Relaxed structures: NaLiNb2O6

Biaxial strain was applied to NaLiNb2O6 in the (11-20) plane. Positive strain is tensile. The atoms and the rest of the lattice relaxed, so that the only stress is the imposed one.

NaLiNb2O6 (R3), -1.5% biaxial strain in the (11-20) plane, relaxed in PBEsol (VASP):
10
Lattice="4.2279 -2.8306 2.6566 0.7361 -5.6678 -0.0073 4.2313 -2.8371 -2.6686" pbc="T T T"
O 5.329 -6.485 -1.977
O 2.531 -5.898 -1.147
O 5.303 -3.646 -1.016
Nb 7.843 -9.693 -0.026
Li 5.941 -7.298 0.011
Na 3.328 -4.103 0.009
Nb 1.364 -1.663 -0.002
O 3.99 -7.562 0.919
O 6.527 -5.5 1.013
O 3.821 -4.83 2.121

NaLiNb2O6 (R3), +1.5% biaxial strain in the (11-20) plane, relaxed in PBEsol (VASP):
10
Lattice="4.3609 -2.9217 2.6173 0.7586 -5.8404 0.0039 4.3559 -2.9187 -2.6059" pbc="T T T"
O 5.47 -6.66 -1.904
O 2.605 -6.103 -1.087
O 5.495 -3.763 -0.966
Nb 8.099 -9.955 0.023
Li 6.072 -7.556 -0.019
Na 3.412 -4.209 -0.009
Nb 1.397 -1.735 0.001
O 4.079 -7.795 0.928
O 6.764 -5.62 1.024
O 3.984 -5.009 2.086

NaLiNb2O6 (R3), +3% biaxial strain in the (11-20) plane, relaxed in PBEsol (VASP):
10
Lattice="4.4306 -2.9533 2.5913 0.7698 -5.9267 -0.0201 4.4151 -2.9734 -2.5878" pbc="T T T"
O 5.545 -6.751 -1.892
O 2.635 -6.195 -1.105
O 5.595 -3.816 -0.961
Li 6.06 -7.791 -0.083
Nb 8.239 -10.066 0.004
Na 3.438 -4.277 -0.036
Nb 1.428 -1.76 -0.003
O 4.135 -7.89 0.906
O 6.915 -5.643 1.044
O 4.088 -5.077 2.042

NaLiNb2O6 (R3), +3% biaxial strain in the (11-20) plane, other dimensions held, relaxed in PBEsol (VASP):
10
Lattice="4.4228 -2.9634 2.6367 0.7698 -5.9267 0 4.4228 -2.9634 -2.6367" pbc="T T T"
O 5.544 -6.744 -1.941
O 2.636 -6.2 -1.108
O 5.601 -3.806 -0.995
Li 6.08 -7.774 -0.088
Nb 8.225 -10.077 0.02
Na 3.449 -4.28 -0.018
Nb 1.433 -1.752 -0.002
O 4.117 -7.905 0.961
O 6.912 -5.642 1.067
O 4.08 -5.086 2.104
